Monoclinic Cs4BiAsO5 from first principles

Cs4BiAsO5 was modelled from Cs4Sb2O5 (Cm) by replacing 50% of the Sb by Bi in an ordered pattern, then replacing Sb by As.

How was it computed?
The geometry is from r2SCAN (VASP, 520 eV cutoff) under symmetry constraints. Single-point runs followed with the hybrid HSE06 (VASP). Values from PBEsol (VASP) follow a separate relaxation.

Computing times, on virtual CPUs of a shared Intel Xeon server
Method | k-points | One run
r2SCAN (VASP) | 4×4×3 | 7.4 min on 1 CPU
PBEsol (VASP) | 4×4×3 | 3.4 min on 1 CPU
mBJ (VASP) | 4×4×3 | 7.9 min on 1 CPU
v2-sregTM (VASP) | 4×4×3 | 4.5 min on 1 CPU
HSE06 (VASP) | 3×3×2 | 3.5 min on 16 CPUs
DD-RSH-CAM (VASP) | 3×3×2 | 4.1 min on 16 CPUs
HSE06+BSE (VASP) | 4×4×3 | 23 min on 16 CPUs
One run is the wall time to compute the 11-atom cell from scratch, at fixed geometry with those k-points, plus any analysis of its bands, orbitals and charges, which differs between methods. One run of DD-RSH-CAM (VASP) leaves out the run for its permittivity. The time of a method with +BSE in its name includes its semilocal bands and screening, but not the run whose gap it borrows.

Spin-orbit coupling is left out of the properties listed below, though the crystal holds Bi. Optical values are for the mean permittivity over polarisations, from direct transitions, broadened by 0.1 eV or more, and lack excitons, local fields and phonons. They have a k-mesh of their own (6×6×4), which can leave them a few per cent off. For HSE06 they come from the transitions of r2SCAN, all moved by the difference between the direct gaps, which can jump by a few tenths of an eV where that gap changes its k-point or its bands. The onset of absorption is not the band gap. In tests on known crystals, it was typically 23% too low in PBEsol and 8% too low in r2SCAN, but 9% too high with the hybrid HSE06.

Where are the atoms?
data_Cs4BiAsO5
_symmetry_space_group_name_H-M 'Cm'
_symmetry_Int_Tables_number 8
_cell_length_a 10.553
_cell_length_b 6.954
_cell_length_c 8.152
_cell_angle_alpha 90
_cell_angle_beta 100.55
_cell_angle_gamma 90
loop_
_atom_site_label
_atom_site_fract_x
_atom_site_fract_y
_atom_site_fract_z
O1 0.5701 0 0.9731
O2 0.076 0.3021 0.2727
O3 0.3865 0.2195 0.6957
Bi1 0.369 0 0.8537
As1 0.6467 0 0.1929
Cs1 0.9962 0 0.9986
Cs2 0.9939 0 0.4909
Cs3 0.3252 0 0.3523
Cs4 0.6624 0 0.6461

What does the calculation predict?
Property | r2SCAN | HSE06 | PBEsol
Band gap (eV) | 2.97 | 3.69 | 2.71
Formation energy (eV/atom) | −1.603 | n/a | −1.501
Volume per atom (Å³) | 26.73 | n/a | 26.01
Onset of strong absorption (10 per μm), in eV | 3.08 | 3.76 | 2.80

In r2SCAN the gap is direct; the valence edge is mainly O p; the conduction edge is mainly Bi p and O p. The hybrid DD-RSH-CAM in the program VASP disagrees on the band gap, giving 4.96 eV. Excitons were added by the Bethe-Salpeter equation (HSE06+BSE, in VASP), on r2SCAN bands moved rigidly to the gap of HSE06. In tests, such excitons' binding energies lay 10 to 90% above those of published calculations. The ions are held still. In a polar crystal their screening weakens the real binding, at times severalfold if it is well under 1 eV. HSE06's gap is often 1 to 3 eV too narrow in a wide-gap crystal, and about 1 eV in a thin film, which puts the excitons too low by as much, and an index up to 15% too high. In HSE06+BSE, the lowest direct exciton's binding energy is 1.08 eV, the lowest bright exciton's energy is 2.60 eV and the onset of strong absorption is 2.52 eV. The binding energy counts from the smallest direct gap, and that exciton is bright.

What is known of its stability?
At 0 K, PBEsol finds it unstable against strain.